Triclinic LiBaYICl5 from first principles

This crystal was derived from LiBaBiCl6 (P312) by replacing 16.7% of the Cl by I in an ordered pattern, then replacing Bi by Y.

Method
r2SCAN: meta-GGA DFT (VASP), gave the structure
HSE06: hybrid DFT (VASP), at the r2SCAN geometry
PBEsol: plane-wave DFT (VASP), relaxed for itself

Computing times, on virtual CPUs of a shared AMD EPYC server
Method | k-points | One run
r2SCAN (VASP) | 4×4×4 | not given
r2SCAN (GPAW) | 4×4×4 | 9.2 min on 2 CPUs
PBEsol (VASP) | 4×4×4 | not given
SCAN (VASP) | 4×4×4 | not given
TASK (GPAW) | 4×4×4 | 8.4 min on 2 CPUs
HSE06 (VASP) | 3×3×3 | not given
One run is the wall time to compute the 9-atom cell from scratch, at fixed geometry with those k-points, plus any analysis of its bands, orbitals and charges, which differs between methods. Semilocal runs correct the energies, forces and stresses of HSE06 (VASP) for a coarse k-mesh, and a single run's time leaves them out.

Spin-orbit coupling is left out of the properties listed below, though the crystal holds I. The formation energy's elemental references include the I2 molecule. The HSE06 k-mesh is coarse, which can put its gap about 0.05 eV off.

Structure
data_LiBaYICl5
_symmetry_space_group_name_H-M 'P1'
_symmetry_Int_Tables_number 1
_cell_length_a 6.626
_cell_length_b 6.831
_cell_length_c 6.985
_cell_angle_alpha 87.54
_cell_angle_beta 82.42
_cell_angle_gamma 62.39
loop_
_atom_site_label
_atom_site_fract_x
_atom_site_fract_y
_atom_site_fract_z
Li1 0.9757 0.0164 0.9804
I1 0.2779 0.6702 0.2826
Cl1 0.6341 0.0256 0.1943
Cl2 0.9852 0.2971 0.2003
Cl3 0.3173 0.0304 0.7662
Cl4 0.6943 0.2992 0.7638
Cl5 0.0412 0.6676 0.8135
Ba1 0.7426 0.6708 0.5075
Y1 0.3317 0.3227 0.9913

Stability
At 0 K, the machine-learned potential PET-OMat-S finds no imaginary vibration in a supercell of 72 atoms.

Properties
Property | Method and value
Band gap (eV) | r2SCAN gives 4.51, HSE06 gives 5.23, PBEsol gives 3.98
Formation energy (eV/atom) | r2SCAN gives −2.475, PBEsol gives −2.214
Volume per atom (Å³) | r2SCAN gives 30.85, PBEsol gives 29.80
Harmonic-mean electron mass (m_e) | r2SCAN gives 1.959, PBEsol gives 1.753

In r2SCAN the gap is indirect; the valence edge is mainly I p; the conduction edge is mainly Y d. The hybrid DD-r2SCANH in the program VASP has no result, as it needs a permittivity, and no sound one was reached.